Zr3TaC4 (R-3m)

The starting structure is that of Zr3NbC4 (R-3m), with Nb replaced by Ta.

Method
Structure relaxed by PBE in the program VASP. Relaxed separately: the machine-learned potential PET-OMat-S.

Computing times, on virtual CPUs of a shared server
Method | k-points | One run
PBE (VASP) | 12×12×12 | 4.4 min on 2 CPUs
r2SCAN+SOC (VASP) | 12×12×12 | 13 min on 16 CPUs
PET-OMat-S | n/a | under 1 s on 1 CPU
One run is the wall time to compute the 8-atom cell from scratch, at fixed geometry with those k-points, plus any analysis of its bands, orbitals and charges, which differs between methods.

The density of states is a broadened average over interpolated bands, and can be 20% or more from the value at the Fermi level itself. The formation energy's elemental references include diamond-cubic C.

Structure
The crystal is trigonal (R-3m). Its primitive cell in POSCAR format:
Zr3TaC4
1.0
-1.6414 2.843 0
-1.6414 -2.843 0
0 -1.8954 10.7536
C Zr Ta
4 3 1
Direct
0.6281 0.3719 0.8844
0.876 0.124 0.6279
0.3719 0.6281 0.1156
0.124 0.876 0.3721
0.7489 0.2511 0.2467
0.5 0.5 0.5
0.2511 0.7489 0.7533
0 0 0

Properties
Property | Method and value
Formation energy (eV/atom) | PBE gives −0.877, PET-OMat-S gives −0.878
Volume per atom (Å³) | PBE gives 12.55, PET-OMat-S gives 12.53
Bulk modulus (GPa) | PET-OMat-S gives 238
Density of states at E_F (states/eV per atom) | PBE gives 0.25

It has no band gap in PBE, and the states at the Fermi level are mainly Zr d, C p and Ta d.

Stability
At 0 K, PET-OMat-S finds no imaginary vibration in a supercell of 32 atoms.